Relaxed structures: SnGeTe2

In SnGeTe2, every Te atom was replaced by S or Se. Each began in the structure of SnGeTe2, and the atoms and the lattice relaxed within its symmetry.

SnGeSe2 (Pmn21), relaxed in rVV10:
{"group": "Pmn2_1", "cell": {"a": 4.09, "b": 11.54, "c": 4.565}, "sites": [["Ge", "2a", 0, 0.6195, 0.1306], ["Se", "2a", 0, 0.399, 0.0026], ["Se", "2a", 0, 0.8924, 0.473], ["Sn", "2a", 0, 0.1348, 0.3938]]}
